TmCr2Fe10 (Immm)

The starting structure is Materials Project mp-1216626.

Method
VASP relaxed the atoms and the lattice in PBE, with PBE PAW potentials (Cr_pv, Fe_pv, Tm_3), a 520 eV cutoff, Gaussian smearing of 0.1 eV and 6×6×6 k-points along the computed cell's own vectors. The spins are collinear and spin–orbit coupling is left out, so no moment has an orbital part. An atom's moment is the part within a sphere round it, so the atoms' moments needn't add up to the cell's. In a test, such moments on V to Ni lay typically 0.2 to 0.4 μB from measured ordered moments. In a test, a search of spin orders like the one below ended with antiparallel spins for three in four known antiferromagnets, and with parallel ones for seven in eight ferromagnets.

Computing times, on virtual CPUs of a shared server
Method | k-points | Work | Runs | Total CPU time
PBE (VASP) | 6×6×6 | 1 cell of 13 atoms, relaxed | 6 | 53 h
A total includes any relaxation, mostly from another method's geometry, and further runs for band edges, spin states, other properties or references, whose cells and meshes can differ.

The 4f electrons of Tm are frozen in the core, as in Tm³⁺, so no computed moment includes theirs. By Hund's rules the free ion has 7 μB, from spin and orbit together, and a crystal's field can lower that. The PBE formation energy is against the pure elements, each relaxed by the same method, and has no fitted corrections. In a test on known compounds, such values lay typically 0.05 eV per atom from measured enthalpies, and over 0.18 in one case of ten. It doesn't show whether the crystal is stable against other compounds.

Structure
The crystal is orthorhombic, Immm (No. 71), with a = 4.657 Å, b = 8.306 Å, c = 8.397 Å. These and the sites are of the conventional cell, and the computed one has 13 atoms.

Element | Site | Position | Spin moment in PBE, without the 4f electrons of Tm (μB)
Cr | 4i | 0, 0, 0.3689 | −0.91
Fe | 4h | 1/2, 0.2223, 0 | 1.99
Fe | 4j | 1/2, 0, 0.2290 | 2.02
Fe | 8k | 1/4, 1/4, 1/4 | 1.72
Fe | 4g | 0, 0.3582, 0 | 2.36
Tm | 2a | 0, 0, 0 | −0.36

Results
Property | Method and value
Net spin moment of the 13-atom cell, without the 4f electrons of Tm | PBE gives 17.10 μB
Formation energy | PBE gives −0.010 eV/atom
Volume | PBE gives 12.49 Å³ per atom

In PBE the state given has antiparallel spins that don't cancel, and no gap or one of under 0.1 eV. Its spins started with sizes of 3 μB on Cr and 3 μB on Fe. The crystal was first relaxed from a start with parallel spins, and two other patterns of signs were then tried at that geometry. The first state is the one given. The nearest other had antiparallel spins that cancel, and lay 73 meV per atom of Cr or Fe above it. An order that wasn't tried may lie lower. The relaxation kept the symmetry of the atoms and their starting spins. Any distortions of under 0.02 Å were then averaged out.